Relaxed structures: C8H9BrN2O3

In C8H9BrN2O3, every Br atom was replaced by F, Cl or I. Each began in the structure of C8H9BrN2O3, and the atoms and the lattice relaxed within its symmetry.

C8H9BrN2O3 (P-1), relaxed in HSE06+D3 (VASP):
{"group": "P-1", "cell": {"a": 7.77, "b": 8.335, "c": 9.36, "alpha": 115.61, "beta": 100.14, "gamma": 106.33}, "sites": [["Br", "2i", 0.3402, 0.628, 0.778], ["C", "2i", 0.0098, 0.1731, 0.8261], ["C", "2i", 0.1789, 0.4847, 0.4211], ["C", "2i", 0.2006, 0.1736, 0.8918], ["C", "2i", 0.2651, 0.0471, 0.7582], ["C", "2i", 0.329, 0.6134, 0.5716], ["C", "2i", 0.3951, 0.6789, 0.3754], ["C", "2i", 0.4669, 0.7361, 0.5439], ["C", "2i", 0.4697, 0.7495, 0.2722], ["H", "2i", 0.0479, 0.3694, 0.3912], ["H", "2i", 0.1357, 0.4573, 0.1819], ["H", "2i", 0.1453, 0.9109, 0.6637], ["H", "2i", 0.1665, 0.7106, 0.0941], ["H", "2i", 0.1922, 0.1252, 0.983], ["H", "2i", 0.2624, 0.0936, 0.5529], ["H", "2i", 0.3057, 0.324, 0.9649], ["H", "2i", 0.3717, 0.0138, 0.8188], ["H", "2i", 0.3994, 0.1464, 0.3648], ["N", "2i", 0.2208, 0.5274, 0.3044], ["N", "2i", 0.3462, 0.135, 0.669], ["O", "2i", 0.0375, 0.7126, 0.0519], ["O", "2i", 0.093, 0.9236, 0.3215], ["O", "2i", 0.362, 0.6993, 0.1298]]}

C8H9BrN2O3 (P-1), relaxed in rVV10 (our DFT code):
{"group": "P-1", "cell": {"a": 7.789, "b": 8.09, "c": 9.311, "alpha": 114.08, "beta": 101.24, "gamma": 106.06}, "sites": [["Br", "2i", 0.3419, 0.6311, 0.7913], ["C", "2i", 0.0077, 0.1754, 0.8296], ["C", "2i", 0.1787, 0.482, 0.4288], ["C", "2i", 0.1991, 0.1715, 0.8951], ["C", "2i", 0.2614, 0.0434, 0.7601], ["C", "2i", 0.3308, 0.6134, 0.5794], ["C", "2i", 0.3993, 0.6748, 0.378], ["C", "2i", 0.4708, 0.7352, 0.5491], ["C", "2i", 0.4743, 0.7442, 0.2721], ["H", "2i", 0.0454, 0.3676, 0.4011], ["H", "2i", 0.1354, 0.4504, 0.1846], ["H", "2i", 0.1399, 0.9058, 0.6661], ["H", "2i", 0.1701, 0.7082, 0.0895], ["H", "2i", 0.192, 0.1179, 0.9861], ["H", "2i", 0.2559, 0.0905, 0.5497], ["H", "2i", 0.3058, 0.3247, 0.9684], ["H", "2i", 0.3697, 0.0072, 0.8205], ["H", "2i", 0.3942, 0.1455, 0.3602], ["N", "2i", 0.2221, 0.5218, 0.3082], ["N", "2i", 0.3403, 0.1361, 0.6686], ["O", "2i", 0.0411, 0.7145, 0.0454], ["O", "2i", 0.0949, 0.9127, 0.319], ["O", "2i", 0.3659, 0.6903, 0.1257]]}

C8H9BrN2O3 (P-1), relaxed in r2SCAN+D3(BJ) (our DFT code):
{"group": "P-1", "cell": {"a": 7.664, "b": 8.242, "c": 9.315, "alpha": 115.08, "beta": 100.58, "gamma": 105.18}, "sites": [["Br", "2i", 0.337, 0.6283, 0.785], ["C", "2i", 0.0114, 0.1777, 0.828], ["C", "2i", 0.18, 0.4833, 0.4259], ["C", "2i", 0.2037, 0.1734, 0.8926], ["C", "2i", 0.2684, 0.0461, 0.7577], ["C", "2i", 0.3289, 0.6127, 0.5767], ["C", "2i", 0.398, 0.6759, 0.3787], ["C", "2i", 0.4678, 0.7343, 0.5485], ["C", "2i", 0.4718, 0.7451, 0.2738], ["H", "2i", 0.0489, 0.3694, 0.3968], ["H", "2i", 0.1402, 0.4555, 0.185], ["H", "2i", 0.1488, 0.911, 0.6653], ["H", "2i", 0.1656, 0.7028, 0.0917], ["H", "2i", 0.1957, 0.1231, 0.9836], ["H", "2i", 0.2614, 0.0893, 0.548], ["H", "2i", 0.3092, 0.3223, 0.9653], ["H", "2i", 0.3789, 0.0124, 0.8174], ["H", "2i", 0.3996, 0.1483, 0.3603], ["N", "2i", 0.2241, 0.5245, 0.3078], ["N", "2i", 0.3451, 0.1345, 0.6659], ["O", "2i", 0.0356, 0.7069, 0.0486], ["O", "2i", 0.0923, 0.9151, 0.3186], ["O", "2i", 0.3649, 0.6904, 0.1288]]}

C8H9BrN2O3 (P-1), relaxed in r2SCAN+D4 (our DFT code):
{"group": "P-1", "cell": {"a": 7.669, "b": 8.312, "c": 9.332, "alpha": 115.55, "beta": 100.21, "gamma": 105.29}, "sites": [["Br", "2i", 0.3385, 0.6292, 0.7832], ["C", "2i", 0.0112, 0.1779, 0.8281], ["C", "2i", 0.1806, 0.4858, 0.4249], ["C", "2i", 0.2029, 0.174, 0.893], ["C", "2i", 0.2682, 0.0466, 0.7581], ["C", "2i", 0.3298, 0.6142, 0.5754], ["C", "2i", 0.3981, 0.6771, 0.3779], ["C", "2i", 0.4684, 0.7351, 0.5474], ["C", "2i", 0.4718, 0.7459, 0.2733], ["H", "2i", 0.0494, 0.3725, 0.3957], ["H", "2i", 0.14, 0.4581, 0.1844], ["H", "2i", 0.149, 0.9115, 0.6655], ["H", "2i", 0.1659, 0.7027, 0.0918], ["H", "2i", 0.1938, 0.1245, 0.9838], ["H", "2i", 0.2617, 0.0886, 0.5486], ["H", "2i", 0.3085, 0.3223, 0.9662], ["H", "2i", 0.3785, 0.014, 0.8179], ["H", "2i", 0.3987, 0.1483, 0.3616], ["N", "2i", 0.2241, 0.5269, 0.3071], ["N", "2i", 0.3453, 0.1339, 0.6663], ["O", "2i", 0.036, 0.706, 0.0487], ["O", "2i", 0.0919, 0.9158, 0.3188], ["O", "2i", 0.3652, 0.6909, 0.1285]]}

C8H9FN2O3 (P-1), relaxed in rVV10 (our DFT code):
{"group": "P-1", "cell": {"a": 7.242, "b": 7.855, "c": 8.112, "alpha": 103.9, "beta": 99.44, "gamma": 109.4}, "sites": [["C", "2i", 0.0096, 0.2762, 0.805], ["C", "2i", 0.1503, 0.2264, 0.9307], ["C", "2i", 0.167, 0.0386, 0.8513], ["C", "2i", 0.2229, 0.5403, 0.725], ["C", "2i", 0.2805, 0.5324, 0.415], ["C", "2i", 0.3202, 0.6099, 0.5974], ["C", "2i", 0.4281, 0.6639, 0.3661], ["C", "2i", 0.4449, 0.1839, 0.4869], ["F", "2i", 0.4475, 0.6474, 0.1996], ["H", "2i", 0.038, 0.619, 0.118], ["H", "2i", 0.0831, 0.2638, 0.5572], ["H", "2i", 0.0944, 0.2183, 0.0479], ["H", "2i", 0.127, 0.8503, 0.27], ["H", "2i", 0.1588, 0.4, 0.3311], ["H", "2i", 0.2776, 0.8578, 0.9173], ["H", "2i", 0.3033, 0.3395, 0.9799], ["H", "2i", 0.3132, 0.061, 0.4761], ["H", "2i", 0.4451, 0.1393, 0.2165], ["N", "2i", 0.1057, 0.3533, 0.6796], ["N", "2i", 0.4852, 0.7817, 0.6537], ["O", "2i", 0.0795, 0.9331, 0.6988], ["O", "2i", 0.2503, 0.6514, 0.8771], ["O", "2i", 0.2831, 0.9953, 0.968]]}

C8H9FN2O3 (P-1), relaxed in r2SCAN+D3(BJ) (our DFT code):
{"group": "P-1", "cell": {"a": 7.175, "b": 7.774, "c": 8.174, "alpha": 103.73, "beta": 99.63, "gamma": 108.73}, "sites": [["C", "2i", 0.0136, 0.2798, 0.8056], ["C", "2i", 0.1525, 0.2275, 0.9303], ["C", "2i", 0.1674, 0.0382, 0.8525], ["C", "2i", 0.2277, 0.5412, 0.7272], ["C", "2i", 0.2802, 0.5346, 0.42], ["C", "2i", 0.322, 0.6107, 0.6], ["C", "2i", 0.4259, 0.6662, 0.3707], ["C", "2i", 0.4464, 0.1834, 0.4844], ["F", "2i", 0.4422, 0.6512, 0.2076], ["H", "2i", 0.0338, 0.6138, 0.1198], ["H", "2i", 0.088, 0.2671, 0.5617], ["H", "2i", 0.0959, 0.2202, 0.0456], ["H", "2i", 0.123, 0.8451, 0.2679], ["H", "2i", 0.159, 0.403, 0.3379], ["H", "2i", 0.2787, 0.8573, 0.9171], ["H", "2i", 0.3059, 0.3378, 0.979], ["H", "2i", 0.3162, 0.0606, 0.4742], ["H", "2i", 0.4458, 0.1405, 0.2182], ["N", "2i", 0.1108, 0.3553, 0.6823], ["N", "2i", 0.4859, 0.781, 0.6545], ["O", "2i", 0.0789, 0.9337, 0.7034], ["O", "2i", 0.2571, 0.6511, 0.8768], ["O", "2i", 0.283, 0.9934, 0.9667]]}

C8H9FN2O3 (P-1), relaxed in r2SCAN+D4 (our DFT code):
{"group": "P-1", "cell": {"a": 7.199, "b": 7.79, "c": 8.176, "alpha": 103.54, "beta": 99.87, "gamma": 108.82}, "sites": [["C", "2i", 0.0148, 0.2793, 0.8056], ["C", "2i", 0.1538, 0.2268, 0.9301], ["C", "2i", 0.1675, 0.0375, 0.8524], ["C", "2i", 0.2275, 0.541, 0.7272], ["C", "2i", 0.2796, 0.5339, 0.4204], ["C", "2i", 0.3215, 0.6104, 0.6001], ["C", "2i", 0.4249, 0.665, 0.3711], ["C", "2i", 0.4474, 0.1847, 0.4843], ["F", "2i", 0.4412, 0.6497, 0.2081], ["H", "2i", 0.0321, 0.6148, 0.1197], ["H", "2i", 0.0892, 0.2672, 0.5624], ["H", "2i", 0.0991, 0.2203, 0.046], ["H", "2i", 0.1218, 0.8453, 0.2681], ["H", "2i", 0.1581, 0.4027, 0.3384], ["H", "2i", 0.2779, 0.8566, 0.9172], ["H", "2i", 0.3073, 0.3365, 0.9777], ["H", "2i", 0.3173, 0.0622, 0.4741], ["H", "2i", 0.4466, 0.141, 0.2183], ["N", "2i", 0.1111, 0.3554, 0.6824], ["N", "2i", 0.485, 0.7804, 0.6545], ["O", "2i", 0.0793, 0.934, 0.703], ["O", "2i", 0.2569, 0.6507, 0.8765], ["O", "2i", 0.2821, 0.9921, 0.9668]]}

C8H9ClN2O3 (P-1), relaxed in rVV10 (our DFT code):
{"group": "P-1", "cell": {"a": 7.734, "b": 7.819, "c": 9.081, "alpha": 110.51, "beta": 103.33, "gamma": 105.18}, "sites": [["C", "2i", 0.0103, 0.174, 0.8356], ["C", "2i", 0.1806, 0.4764, 0.4375], ["C", "2i", 0.207, 0.1703, 0.901], ["C", "2i", 0.2666, 0.0422, 0.767], ["C", "2i", 0.3296, 0.6084, 0.5892], ["C", "2i", 0.4004, 0.6727, 0.3831], ["C", "2i", 0.4692, 0.7324, 0.5567], ["C", "2i", 0.4746, 0.744, 0.2732], ["Cl", "2i", 0.3368, 0.6204, 0.7848], ["H", "2i", 0.0492, 0.3604, 0.4116], ["H", "2i", 0.1411, 0.4465, 0.1888], ["H", "2i", 0.1441, 0.9065, 0.6772], ["H", "2i", 0.1691, 0.7103, 0.0843], ["H", "2i", 0.208, 0.1164, 0.9982], ["H", "2i", 0.2549, 0.0894, 0.5469], ["H", "2i", 0.3117, 0.3231, 0.9675], ["H", "2i", 0.3781, 0.0025, 0.8296], ["H", "2i", 0.398, 0.1475, 0.3527], ["N", "2i", 0.2254, 0.518, 0.3141], ["N", "2i", 0.3401, 0.1361, 0.6686], ["O", "2i", 0.0369, 0.7184, 0.0398], ["O", "2i", 0.0973, 0.9126, 0.3126], ["O", "2i", 0.3658, 0.6919, 0.1239]]}

C8H9ClN2O3 (P-1), relaxed in r2SCAN+D3(BJ) (our DFT code):
{"group": "P-1", "cell": {"a": 7.621, "b": 7.967, "c": 9.086, "alpha": 111.71, "beta": 102.58, "gamma": 104.36}, "sites": [["C", "2i", 0.0129, 0.1752, 0.8342], ["C", "2i", 0.1818, 0.479, 0.433], ["C", "2i", 0.2099, 0.1712, 0.8993], ["C", "2i", 0.2723, 0.0439, 0.7655], ["C", "2i", 0.3282, 0.6082, 0.5849], ["C", "2i", 0.4, 0.674, 0.3822], ["C", "2i", 0.4673, 0.7313, 0.5545], ["C", "2i", 0.4731, 0.7453, 0.2737], ["Cl", "2i", 0.3333, 0.6179, 0.7778], ["H", "2i", 0.0518, 0.3641, 0.4053], ["H", "2i", 0.1456, 0.453, 0.1876], ["H", "2i", 0.152, 0.9104, 0.6768], ["H", "2i", 0.1662, 0.7061, 0.0869], ["H", "2i", 0.2093, 0.1205, 0.996], ["H", "2i", 0.2596, 0.0883, 0.547], ["H", "2i", 0.3135, 0.32, 0.9658], ["H", "2i", 0.3858, 0.0073, 0.8275], ["H", "2i", 0.4018, 0.1511, 0.3543], ["N", "2i", 0.2275, 0.5219, 0.3121], ["N", "2i", 0.3441, 0.134, 0.6673], ["O", "2i", 0.033, 0.7112, 0.0434], ["O", "2i", 0.0952, 0.9168, 0.3119], ["O", "2i", 0.3658, 0.6925, 0.1259]]}

C8H9ClN2O3 (P-1), relaxed in r2SCAN+D4 (our DFT code):
{"group": "P-1", "cell": {"a": 7.617, "b": 8.02, "c": 9.106, "alpha": 112.08, "beta": 102.43, "gamma": 104.24}, "sites": [["C", "2i", 0.0132, 0.176, 0.8336], ["C", "2i", 0.1822, 0.4802, 0.432], ["C", "2i", 0.2099, 0.1716, 0.8983], ["C", "2i", 0.2727, 0.0447, 0.7642], ["C", "2i", 0.3283, 0.6089, 0.5839], ["C", "2i", 0.3997, 0.6739, 0.3817], ["C", "2i", 0.4669, 0.7313, 0.5538], ["C", "2i", 0.4728, 0.7449, 0.2737], ["Cl", "2i", 0.3335, 0.6189, 0.7766], ["H", "2i", 0.0524, 0.3657, 0.4042], ["H", "2i", 0.1458, 0.4538, 0.187], ["H", "2i", 0.1526, 0.9117, 0.675], ["H", "2i", 0.1657, 0.7048, 0.0872], ["H", "2i", 0.2088, 0.1209, 0.9944], ["H", "2i", 0.2605, 0.0887, 0.5465], ["H", "2i", 0.3137, 0.3196, 0.9655], ["H", "2i", 0.386, 0.0082, 0.8257], ["H", "2i", 0.4023, 0.1515, 0.3549], ["N", "2i", 0.2276, 0.5225, 0.3114], ["N", "2i", 0.3447, 0.1344, 0.6667], ["O", "2i", 0.0324, 0.7095, 0.044], ["O", "2i", 0.0951, 0.9164, 0.3124], ["O", "2i", 0.3658, 0.692, 0.1261]]}

C8H9IN2O3 (P-1), relaxed in rVV10 (our DFT code):
{"group": "P-1", "cell": {"a": 7.964, "b": 8.454, "c": 9.231, "alpha": 65.67, "beta": 64.81, "gamma": 71.92}, "sites": [["C", "2i", 0.0074, 0.6493, 0.1808], ["C", "2i", 0.1725, 0.9289, 0.5849], ["C", "2i", 0.1919, 0.7144, 0.1125], ["C", "2i", 0.2571, 0.7107, 0.248], ["C", "2i", 0.3285, 0.9498, 0.4363], ["C", "2i", 0.3927, 0.6901, 0.6281], ["C", "2i", 0.4681, 0.8003, 0.4627], ["C", "2i", 0.4692, 0.5201, 0.7277], ["H", "2i", 0.0377, 0.0129, 0.6156], ["H", "2i", 0.1244, 0.7203, 0.8204], ["H", "2i", 0.1372, 0.7539, 0.3475], ["H", "2i", 0.1673, 0.3889, 0.8989], ["H", "2i", 0.1761, 0.8501, 0.0254], ["H", "2i", 0.2627, 0.4638, 0.445], ["H", "2i", 0.2989, 0.6367, 0.0333], ["H", "2i", 0.3586, 0.8012, 0.1887], ["H", "2i", 0.3936, 0.2262, 0.6275], ["I", "2i", 0.3453, 0.1566, 0.2067], ["N", "2i", 0.2129, 0.7708, 0.6992], ["N", "2i", 0.345, 0.5371, 0.3315], ["O", "2i", 0.0421, 0.3449, 0.9438], ["O", "2i", 0.089, 0.4004, 0.6687], ["O", "2i", 0.3624, 0.4308, 0.8681]]}

C8H9IN2O3 (P-1), relaxed in r2SCAN+D3(BJ) (our DFT code):
{"group": "P-1", "cell": {"a": 7.818, "b": 8.694, "c": 9.171, "alpha": 65.28, "beta": 65.87, "gamma": 72.41}, "sites": [["C", "2i", 0.0094, 0.6458, 0.181], ["C", "2i", 0.1758, 0.9218, 0.5875], ["C", "2i", 0.1923, 0.7137, 0.1134], ["C", "2i", 0.2607, 0.7074, 0.2493], ["C", "2i", 0.3301, 0.9435, 0.4392], ["C", "2i", 0.3932, 0.6871, 0.628], ["C", "2i", 0.4683, 0.7962, 0.464], ["C", "2i", 0.4687, 0.5194, 0.727], ["H", "2i", 0.0426, 0.0041, 0.619], ["H", "2i", 0.1289, 0.7146, 0.8196], ["H", "2i", 0.1425, 0.7492, 0.3475], ["H", "2i", 0.1645, 0.395, 0.8982], ["H", "2i", 0.1712, 0.8463, 0.0289], ["H", "2i", 0.2646, 0.466, 0.4455], ["H", "2i", 0.2999, 0.6436, 0.0321], ["H", "2i", 0.3649, 0.7932, 0.191], ["H", "2i", 0.3951, 0.2291, 0.6262], ["I", "2i", 0.346, 0.1491, 0.2141], ["N", "2i", 0.2158, 0.7656, 0.6995], ["N", "2i", 0.3467, 0.5377, 0.3331], ["O", "2i", 0.0389, 0.3531, 0.9423], ["O", "2i", 0.0863, 0.4015, 0.6699], ["O", "2i", 0.363, 0.4333, 0.8661]]}

C8H9IN2O3 (P-1), relaxed in r2SCAN+D4 (our DFT code):
{"group": "P-1", "cell": {"a": 7.82, "b": 8.738, "c": 9.185, "alpha": 65.11, "beta": 65.91, "gamma": 72.37}, "sites": [["C", "2i", 0.009, 0.6455, 0.181], ["C", "2i", 0.1763, 0.92, 0.5879], ["C", "2i", 0.1918, 0.7133, 0.1135], ["C", "2i", 0.2602, 0.7067, 0.2493], ["C", "2i", 0.3305, 0.9419, 0.4399], ["C", "2i", 0.3931, 0.6861, 0.6284], ["C", "2i", 0.4683, 0.7952, 0.4647], ["C", "2i", 0.4687, 0.5189, 0.7273], ["H", "2i", 0.0434, 0.0022, 0.6192], ["H", "2i", 0.1292, 0.7132, 0.8197], ["H", "2i", 0.1421, 0.748, 0.3473], ["H", "2i", 0.1647, 0.3951, 0.8982], ["H", "2i", 0.1705, 0.8454, 0.0289], ["H", "2i", 0.2649, 0.4659, 0.4452], ["H", "2i", 0.2994, 0.6437, 0.0323], ["H", "2i", 0.3641, 0.7925, 0.1911], ["H", "2i", 0.3954, 0.2299, 0.6253], ["I", "2i", 0.3466, 0.1477, 0.2154], ["N", "2i", 0.216, 0.7641, 0.6997], ["N", "2i", 0.3467, 0.5376, 0.3329], ["O", "2i", 0.039, 0.3537, 0.9422], ["O", "2i", 0.0868, 0.4015, 0.6701], ["O", "2i", 0.3634, 0.4328, 0.8663]]}
